Relaxed structures: VTe2

In VTe2, one V atom in 9 was replaced by Mn or Sn. All runs used one cell of 27 atoms, in which the atoms and the lattice relaxed.

Sn substituting for V in VTe2 (P-3m1), 1 in 9, spin-polarized, relaxed in rVV10:
{"group": "R-3m", "cell": {"a": 11.579, "c": 19.129}, "sites": [["Sn", "3a", 0, 0, 0], ["Te", "18h", 0.0793, 0.5396, 0.5868], ["Te", "18h", 0.1081, 0.2163, 0.2397], ["Te", "18h", 0.1107, 0.2214, 0.5824], ["V", "6c", 0, 0, 0.3348], ["V", "18f", 0, 0.3606, 0]]}
